Magnetic moments of Gd6Ir7Al16 (Fm-3m)

The starting structure is that of Sc6Ir7Ga16 (Fm-3m), with Sc replaced by Gd, and Ga replaced by Al.

Method
VASP relaxed the atoms and the lattice in PBE+U, with PBE PAW potentials (Al, Gd, Ir), a 520 eV cutoff, Gaussian smearing of 0.1 eV, U = 6 eV on Gd f and 4×4×4 k-points along the computed cell's own vectors. The spins are collinear and spin–orbit coupling is left out, so no moment has an orbital part. An atom's moment is the part within a sphere round it, so the atoms' moments needn't add up to the cell's. In a test, a search of spin orders like the one below ended with antiparallel spins for three in four known antiferromagnets, and with parallel ones for seven in eight ferromagnets.

Computing times, on virtual CPUs of a shared server
Method | k-points | Work | Runs | Total CPU time
PBE+U (VASP) | 4×4×4 | 1 cell of 29 atoms, relaxed | 4 | 14 h
A total includes any relaxation, mostly from another method's geometry, and further runs for band edges, spin states, other properties or references, whose cells and meshes can differ.

The PBE+U formation energy is against the pure elements, each relaxed by the same method, and has no fitted corrections. In a test on known compounds, such values lay typically 0.05 eV per atom from measured enthalpies, and over 0.18 in one case of ten. It doesn't show whether the crystal is stable against other compounds.

Results
Property | Method and value
Net spin moment of the 29-atom cell | PBE+U gives 43.89 μB
Formation energy | PBE+U gives −0.817 eV/atom
Volume | PBE+U gives 17.62 Å³ per atom

In PBE+U the state given has parallel spins, and no gap or one of under 0.1 eV. Its spins started with sizes of 7 μB on Gd. The crystal was first relaxed from a start with parallel spins, and two other patterns of signs were then tried at that geometry. The first state is the one given. The nearest other had antiparallel spins that don't cancel, with a net moment of 29.43 μB for this cell, and lay within 1 meV per atom of Gd of it, above or below. So small a difference leaves the true order open. The relaxation kept the symmetry of the atoms and their starting spins. Any distortions of under 0.02 Å were then averaged out.

Structure
The crystal is cubic, Fm-3m (No. 225), with a = 12.690 Å. These and the sites are of the conventional cell, and the computed one has 29 atoms.

Element | Site | Position | Spin moment in PBE+U (μB)
Al | 32f | 0.1194, 0.1194, 0.3806 | 0.00
Al | 32f | 0.1713, 0.1713, 0.1713 | −0.01
Gd | 24e | 0, 0, 0.2069 | 6.95
Ir | 4b | 0, 0, 1/2 | −0.02
Ir | 24d | 0, 1/4, 1/4 | −0.03